Relaxed structures: CO2

Hydrostatic pressure was applied to CO2. The atoms and the lattice relaxed at each pressure.

CO2 (P42/mnm), relaxed in PBEsol+D3(BJ)-ATM (our DFT code):
{"group": "P4_2/mnm", "cell": {"a": 4.43, "c": 4.593}, "sites": [["C", "2a", 0, 0, 0], ["O", "4f", 0.1862, 0.1862, 0]]}

CO2 (P42/mnm), at 1 GPa, relaxed in rVV10 (VASP) (doubtful: two programs disagree under rVV10):
{"group": "P4_2/mnm", "cell": {"a": 4.083, "c": 4.575}, "sites": [["C", "2a", 0, 0, 0], ["O", "4f", 0.2037, 0.2037, 0]]}

CO2 (P42/mnm), at 1 GPa, relaxed in PBEsol+D3(BJ)-ATM (our DFT code):
{"group": "P4_2/mnm", "cell": {"a": 4.194, "c": 4.52}, "sites": [["C", "2a", 0, 0, 0], ["O", "4f", 0.1966, 0.1966, 0]]}

CO2 (P42/mnm), at 1 GPa, relaxed in r2SCAN+D4 (VASP):
{"group": "P4_2/mnm", "cell": {"a": 4.071, "c": 4.558}, "sites": [["C", "2a", 0, 0, 0], ["O", "4f", 0.2025, 0.2025, 0]]}

CO2 (P42/mnm), at 2 GPa, relaxed in PBEsol+D3(BJ)-ATM (our DFT code):
{"group": "P4_2/mnm", "cell": {"a": 4.072, "c": 4.47}, "sites": [["C", "2a", 0, 0, 0], ["O", "4f", 0.2023, 0.2023, 0]]}

CO2 (P42/mnm), at 2 GPa, relaxed in r2SCAN+D4 (VASP):
{"group": "P4_2/mnm", "cell": {"a": 3.995, "c": 4.51}, "sites": [["C", "2a", 0, 0, 0], ["O", "4f", 0.2063, 0.2063, 0]]}

CO2 (P42/mnm), at 4 GPa, relaxed in PBEsol+D3(BJ)-ATM (our DFT code):
{"group": "P4_2/mnm", "cell": {"a": 3.932, "c": 4.39}, "sites": [["C", "2a", 0, 0, 0], ["O", "4f", 0.2094, 0.2094, 0]]}

CO2 (P42/mnm), at 4 GPa, relaxed in r2SCAN+D4 (VASP):
{"group": "P4_2/mnm", "cell": {"a": 3.889, "c": 4.436}, "sites": [["C", "2a", 0, 0, 0], ["O", "4f", 0.2117, 0.2117, 0]]}
